Relaxed structures: Nb2CrMnP2

Shear strain was applied to Nb2CrMnP2 between [100] and [010]. The strain is the decrease of the right angle between them, in hundredths of a radian. Indices refer to the conventional cell of the ordered crystal (Pmn21). Only the atoms relaxed in the strained cells.

Nb2CrMnP2 (Pmn21), +1.5% shear strain between [100] and [010], spin-polarized, relaxed in PBEsol (VASP):
{"group": "P2_1", "cell": {"a": 3.502, "b": 7.221, "c": 6.183, "beta": 90.86}, "sites": [["Cr", "2a", 0.2498, 0.4406, 0.6106], ["Mn", "2a", 0.25, 0.0593, 0.1076], ["Nb", "2a", 0.2488, 0.8282, 0.7187], ["Nb", "2a", 0.249, 0.6724, 0.2206], ["P", "2a", 0.2508, 0.3695, 0.9806], ["P", "2a", 0.2511, 0.1301, 0.4788]]}

Nb2CrMnP2 (Pmn21), +3% shear strain between [100] and [010], spin-polarized, relaxed in PBEsol (VASP):
{"group": "P2_1", "cell": {"a": 3.502, "b": 7.221, "c": 6.184, "beta": 91.72}, "sites": [["Cr", "2a", 0.2495, 0.4405, 0.6105], ["Mn", "2a", 0.25, 0.0593, 0.1076], ["Nb", "2a", 0.2477, 0.8282, 0.7186], ["Nb", "2a", 0.248, 0.6724, 0.2206], ["P", "2a", 0.2515, 0.3696, 0.9805], ["P", "2a", 0.2522, 0.1299, 0.4786]]}

Nb2CrMnP2 (Pmn21), +4.5% shear strain between [100] and [010], spin-polarized, relaxed in PBEsol (VASP):
{"group": "P2_1", "cell": {"a": 3.502, "b": 7.221, "c": 6.185, "beta": 92.58}, "sites": [["Cr", "2a", 0.2494, 0.4404, 0.6103], ["Mn", "2a", 0.2501, 0.0594, 0.1074], ["Nb", "2a", 0.2466, 0.8283, 0.7184], ["Nb", "2a", 0.2471, 0.6724, 0.2205], ["P", "2a", 0.2522, 0.3698, 0.9803], ["P", "2a", 0.2531, 0.1297, 0.4783]]}
